Relaxed structures from a DFT study of interstitial Cl in GeSe2 (I-42d)

They can include metastable forms and reference structures, such as a clean host or a free molecule. Learned potentials proposed many of the starting structures, and made any amorphous part.

A periodic cell (ClGe16Se32, charge -1), relaxed in HSE06:
49
Lattice="-11.5864 0 0 0 -11.5864 0 -5.7932 -5.7932 9.6418" pbc="T T T"
Ge -5.839 -5.841 0.034
Ge -11.446 -5.666 0.134
Se -7.323 -1.44 1.042
Se -1.355 -7.441 1.057
Se -1.286 -1.549 1.1
Se -4.461 -10.128 1.168
Se -4.43 -4.34 1.214
Se -10.126 -10.208 1.261
Se -7.309 -7.215 1.292
Se -10.557 -5.027 2.283
Ge -5.874 -2.82 2.322
Ge -11.607 -8.763 2.418
Ge -5.86 -8.697 2.429
Ge -11.57 -2.914 2.536
Se -4.541 -12.843 3.481
Se -4.377 -7.248 3.551
Se -7.25 -4.264 3.579
Se -10.144 -13.017 3.701
Se -7.174 -10.222 3.67
Se -13.049 -10.148 3.668
Se -13.272 -4.106 3.67
Se -10.14 -7.467 3.797
Ge -8.687 -14.475 4.845
Ge -3.114 -14.216 4.763
Ge -2.914 -8.646 4.769
Ge -8.663 -8.899 4.933
Se -4.33 -10.145 5.9
Se -13.12 -7.096 5.916
Se -13.167 -12.94 5.998
Se -10.081 -4.408 5.998
Se -4.463 -4.12 5.982
Se -7.283 -13.106 6.148
Se -10.11 -10.291 6.147
Se -7.259 -7.372 6.09
Ge -14.475 -5.487 7.048
Ge -8.681 -5.869 7.233
Ge -14.515 -11.48 7.271
Ge -8.756 -11.76 7.414
Se -15.894 -6.94 8.177
Se -12.944 -15.785 8.303
Se -12.908 -10.145 8.388
Se -10.203 -7.234 8.418
Se -7.36 -15.962 8.497
Se -10.263 -13.184 8.533
Se -15.906 -12.937 8.486
Se -7.415 -10.29 8.621
Cl -16.071 -9.534 9.171
Ge -11.664 -5.754 9.546
Ge -17.345 -17.328 9.591

A periodic cell (ClGe16Se32, charge +1), relaxed in DD-RSH-CAM:
49
Lattice="-11.5864 0 0 0 -11.5864 0 -5.7932 -5.7932 9.6418" pbc="T T T"
Ge -11.506 -11.588 0.185
Ge -11.44 -5.729 0.214
Se -4.556 -4.568 0.806
Se -4.396 -9.977 1.098
Se -7.115 -1.419 1.237
Se -10.061 -10.121 1.343
Se -7.462 -7.223 1.265
Se -1.34 -1.462 1.388
Se -1.253 -7.133 1.479
Se -10.029 -4.315 1.452
Ge -5.729 -3.049 2.24
Ge -5.849 -8.583 2.332
Ge -11.455 -8.674 2.584
Ge -11.491 -2.88 2.608
Se -4.17 -13.263 3.425
Se -4.346 -7.156 3.467
Se -13.055 -10.066 3.613
Se -7.202 -10.047 3.595
Se -7.147 -4.359 3.59
Se -10.042 -13.018 3.775
Se -10.111 -7.286 3.928
Se -12.828 -4.366 3.896
Ge -2.982 -8.622 4.712
Ge -8.482 -14.442 4.844
Ge -14.483 -3.046 4.874
Ge -8.542 -8.684 4.981
Se -4.531 -10.084 5.76
Se -6.901 -13.008 5.872
Se -13.276 -12.627 5.897
Se -13.163 -7.255 6.014
Se -9.877 -4.284 6.105
Se -9.849 -10.263 6.199
Se -7.102 -7.232 6.157
Se -4.367 -4.324 6.158
Ge -8.159 -11.551 7.214
Ge -14.804 -11.296 7.255
Ge -14.533 -5.841 7.307
Ge -8.533 -5.778 7.343
Se -11.49 -12.968 7.426
Se -13.034 -15.984 8.399
Se -10.062 -7.201 8.447
Se -15.931 -12.939 8.481
Se -13.429 -9.898 8.498
Se -7.142 -15.955 8.623
Se -6.955 -10.056 8.552
Se -15.901 -7.245 8.6
Cl -9.097 -12.922 8.667
Ge -12.112 -11.611 9.398
Ge -11.529 -17.35 9.605

A periodic cell (ClGe16Se32, net moment 1 μB), relaxed in DD-RSH-CAM:
49
Lattice="-11.5864 0 0 0 -11.5864 0 -5.7932 -5.7932 9.6418" pbc="T T T"
Ge -11.498 -11.574 0.166
Ge -11.392 -5.755 0.224
Se -4.545 -4.49 0.89
Se -4.472 -9.978 1.085
Se -7.225 -1.412 1.105
Se -10.035 -10.136 1.34
Se -1.343 -1.456 1.337
Se -7.464 -7.132 1.421
Se -10.013 -4.299 1.46
Se -1.182 -7.143 1.564
Ge -5.806 -2.966 2.189
Ge -5.878 -8.577 2.367
Ge -11.416 -8.719 2.631
Ge -11.529 -2.892 2.585
Se -4.284 -13.166 3.318
Se -4.306 -7.214 3.489
Se -7.194 -4.292 3.563
Se -12.993 -10.127 3.667
Se -7.198 -10.044 3.65
Se -10.107 -13.013 3.774
Se -12.988 -4.334 3.759
Se -10.104 -7.32 3.98
Ge -2.945 -8.686 4.735
Ge -8.51 -14.393 4.836
Ge -3.036 -2.967 4.752
Ge -8.554 -8.715 5.049
Se -6.887 -12.967 5.785
Se -13.3 -12.874 5.84
Se -4.478 -10.108 5.827
Se -13.164 -7.258 6.014
Se -4.447 -4.367 6.016
Se -9.881 -4.232 6.125
Se -7.106 -7.217 6.165
Se -9.845 -10.295 6.285
Ge -14.712 -11.475 7.18
Ge -8.079 -11.538 7.222
Ge -14.561 -5.786 7.214
Ge -8.543 -5.751 7.336
Se -11.393 -12.975 7.766
Se -13.063 -15.927 8.307
Se -10.093 -7.152 8.432
Se -15.941 -13 8.487
Se -13.442 -10.013 8.477
Se -6.839 -10.048 8.534
Se -15.911 -7.193 8.531
Se -7.147 -15.939 8.624
Cl -8.759 -12.916 8.742
Ge -12.043 -11.603 9.513
Ge -11.609 -17.314 9.551

A periodic cell (ClGe16Se32, charge -1), relaxed in DD-RSH-CAM:
49
Lattice="-11.5864 0 0 0 -11.5864 0 -5.7932 -5.7932 9.6418" pbc="T T T"
Ge -5.84 -5.839 0.039
Ge -11.443 -5.662 0.132
Se -7.32 -1.439 1.043
Se -1.347 -7.435 1.054
Se -1.284 -1.552 1.096
Se -4.463 -10.128 1.167
Se -4.432 -4.34 1.214
Se -10.127 -10.207 1.262
Se -7.308 -7.215 1.292
Se -10.559 -5.024 2.278
Ge -5.874 -2.82 2.317
Ge -11.604 -8.761 2.416
Ge -5.86 -8.697 2.425
Ge -11.57 -2.915 2.531
Se -4.541 -12.852 3.482
Se -4.378 -7.257 3.551
Se -7.248 -4.255 3.581
Se -10.145 -13.027 3.7
Se -7.174 -10.213 3.671
Se -13.047 -10.139 3.668
Se -13.271 -4.096 3.669
Se -10.138 -7.474 3.796
Ge -8.688 -14.477 4.848
Ge -3.114 -14.216 4.767
Ge -2.914 -8.646 4.772
Ge -8.665 -8.899 4.937
Se -4.329 -10.141 5.901
Se -13.123 -7.096 5.919
Se -13.172 -12.936 5.999
Se -10.082 -4.41 5.997
Se -4.461 -4.12 5.983
Se -7.284 -13.108 6.147
Se -10.108 -10.292 6.148
Se -7.262 -7.373 6.091
Ge -14.479 -5.491 7.047
Ge -8.681 -5.868 7.229
Ge -14.518 -11.478 7.27
Ge -8.753 -11.76 7.411
Se -15.896 -6.94 8.179
Se -12.947 -15.796 8.302
Se -12.912 -10.153 8.391
Se -10.203 -7.225 8.418
Se -7.356 -15.972 8.497
Se -10.261 -13.172 8.534
Se -15.905 -12.932 8.487
Se -7.416 -10.295 8.622
Cl -16.076 -9.54 9.168
Ge -11.664 -5.754 9.549
Ge -17.342 -17.33 9.594

A periodic cell (ClGe16Se32, net moment 1 μB), relaxed in HSE06:
49
Lattice="-11.5864 0 0 0 -11.5864 0 -5.7932 -5.7932 9.6418" pbc="T T T"
Ge -11.556 -6.255 0.128
Ge -5.869 -5.813 0.08
Cl -10.242 -2.984 0.911
Se -7.238 -1.364 1.008
Se -4.38 -10.121 1.132
Se -1.54 -1.054 1.099
Se -10.161 -10.139 1.158
Se -1.589 -7.635 1.153
Se -4.435 -4.312 1.211
Se -7.244 -7.277 1.328
Se -10.206 -5.611 1.901
Ge -5.842 -2.758 2.303
Ge -11.717 -8.922 2.449
Ge -5.793 -8.759 2.433
Ge -11.635 -2.281 2.421
Se -4.351 -12.907 3.443
Se -12.877 -4.047 3.366
Se -7.362 -4.103 3.516
Se -7.225 -10.223 3.625
Se -4.331 -7.342 3.627
Se -13.075 -10.283 3.809
Se -10.317 -7.518 3.802
Se -10.217 -12.664 3.859
Ge -2.869 -14.34 4.608
Ge -8.782 -14.295 4.794
Ge -8.617 -8.808 4.892
Ge -14.492 -8.733 4.892
Se -4.265 -4.312 5.663
Se -7.226 -7.185 5.881
Se -10.148 -4.315 5.857
Se -13.099 -13.004 6.008
Se -13.05 -7.202 5.978
Se -7.305 -12.997 6.092
Se -4.361 -10.105 6.149
Se -10.007 -10.062 6.309
Ge -14.459 -5.625 7.02
Ge -8.689 -5.742 7.052
Ge -14.589 -11.68 7.275
Ge -8.635 -11.595 7.456
Se -16.036 -6.988 8.086
Se -7.291 -15.812 8.185
Se -16.036 -13.273 8.209
Se -13.045 -15.819 8.303
Se -10.144 -7.121 8.305
Se -10.174 -13.027 8.547
Se -13.19 -10.243 8.539
Se -7.096 -10.356 8.757
Ge -5.825 -17.183 9.426
Ge -11.604 -17.278 9.489

A periodic cell (ClGe16Se32, net moment 1 μB), relaxed in DD-RSH-CAM:
49
Lattice="-11.5864 0 0 0 -11.5864 0 -5.7932 -5.7932 9.6418" pbc="T T T"
Ge -11.556 -6.257 0.123
Ge -5.869 -5.816 0.077
Cl -10.235 -2.984 0.921
Se -7.233 -1.364 1.008
Se -4.39 -10.122 1.138
Se -1.536 -1.055 1.1
Se -10.168 -10.139 1.155
Se -1.585 -7.636 1.157
Se -4.444 -4.315 1.211
Se -7.246 -7.28 1.322
Se -10.205 -5.616 1.893
Ge -5.839 -2.755 2.304
Ge -5.793 -8.751 2.435
Ge -11.629 -2.283 2.417
Ge -11.715 -8.922 2.453
Se -4.344 -12.91 3.444
Se -12.872 -4.044 3.363
Se -7.363 -4.095 3.513
Se -7.224 -10.217 3.621
Se -4.329 -7.341 3.631
Se -13.079 -10.281 3.805
Se -10.322 -7.518 3.811
Se -10.22 -12.668 3.863
Ge -2.866 -14.346 4.607
Ge -8.783 -14.294 4.797
Ge -8.617 -8.804 4.887
Ge -14.493 -8.735 4.893
Se -4.261 -4.311 5.667
Se -7.24 -7.18 5.885
Se -10.152 -4.314 5.854
Se -13.106 -13.007 6.007
Se -13.055 -7.205 5.982
Se -7.306 -12.998 6.091
Se -4.362 -10.111 6.141
Se -9.997 -10.058 6.308
Ge -14.461 -5.63 7.026
Ge -8.69 -5.73 7.056
Ge -14.587 -11.677 7.273
Ge -8.63 -11.594 7.456
Se -16.036 -6.993 8.088
Se -7.284 -15.811 8.188
Se -16.033 -13.27 8.203
Se -13.05 -15.822 8.308
Se -10.142 -7.116 8.302
Se -10.173 -13.023 8.539
Se -13.19 -10.246 8.542
Se -7.094 -10.356 8.758
Ge -5.823 -17.189 9.424
Ge -11.603 -17.277 9.487
